Relaxed structures: Al4Te2SeS

The S and Se atoms of Al4Te2SeS were arranged in different patterns on the sites that they share. All patterns used one cell of 24 atoms with 6 of these sites, and the atoms and the lattice relaxed.

Al4Te2SeS (P3m1), relaxed in PBE+D3(BJ) (GPAW):
{"group": "P3m1", "cell": {"a": 3.854, "c": 16.459}, "sites": [["Al", "1a", 0, 0, 0.4274], ["Al", "1a", 0, 0, 0.5828], ["Al", "1c", "2/3", "1/3", 0.0752], ["Al", "1c", "2/3", "1/3", 0.9205], ["S", "1c", "2/3", "1/3", 0.6386], ["Se", "1c", "2/3", "1/3", 0.3596], ["Te", "1b", "1/3", "2/3", 0.1597], ["Te", "1b", "1/3", "2/3", 0.8361]]}

Al4Te2SeS (P3m1), relaxed in LDA (CP2K):
{"group": "P3m1", "cell": {"a": 3.831, "c": 16.378}, "sites": [["Al", "1a", 0, 0, 0.4168], ["Al", "1a", 0, 0, 0.5721], ["Al", "1b", "1/3", "2/3", 0.0802], ["Al", "1b", "1/3", "2/3", 0.9253], ["S", "1b", "1/3", "2/3", 0.3607], ["Se", "1b", "1/3", "2/3", 0.6395], ["Te", "1c", "2/3", "1/3", 0.1637], ["Te", "1c", "2/3", "1/3", 0.8417]]}

Al4Te2SeS (P31m), relaxed in LDA (CP2K):
{"group": "P31m", "cell": {"a": 6.632, "c": 16.415}, "sites": [["Al", "1a", 0, 0, 0.0746], ["Al", "1a", 0, 0, 0.92], ["Al", "2b", "1/3", "2/3", 0.0759], ["Al", "2b", "1/3", "2/3", 0.9213], ["Al", "3c", 0, 0.3268, 0.4235], ["Al", "3c", 0, 0.3405, 0.5784], ["S", "1a", 0, 0, 0.3668], ["S", "2b", "1/3", "2/3", 0.635], ["Se", "1a", 0, 0, 0.6447], ["Se", "2b", "1/3", "2/3", 0.3564], ["Te", "3c", 0, 0.6653, 0.8375], ["Te", "3c", 0, 0.668, 0.1589]]}

Al4Te2SeS (P3), relaxed in LDA (CP2K):
{"group": "P3", "cell": {"a": 6.632, "c": 16.398}, "sites": [["Al", "1a", 0, 0, 0.076], ["Al", "1a", 0, 0, 0.9212], ["Al", "1b", "1/3", "2/3", 0.0753], ["Al", "1b", "1/3", "2/3", 0.9205], ["Al", "1c", "2/3", "1/3", 0.0753], ["Al", "1c", "2/3", "1/3", 0.9206], ["Al", "3d", 0.3359, 0.0124, 0.5785], ["Al", "3d", 0.3427, 0.0123, 0.4234], ["S", "1a", 0, 0, 0.6351], ["S", "1c", "2/3", "1/3", 0.3632], ["S", "1c", "2/3", "1/3", 0.6382], ["Se", "1a", 0, 0, 0.3563], ["Se", "1b", "1/3", "2/3", 0.3596], ["Se", "1b", "1/3", "2/3", 0.6419], ["Te", "3d", 0.3328, 0.3325, 0.8373], ["Te", "3d", 0.3341, 0.3339, 0.159]]}
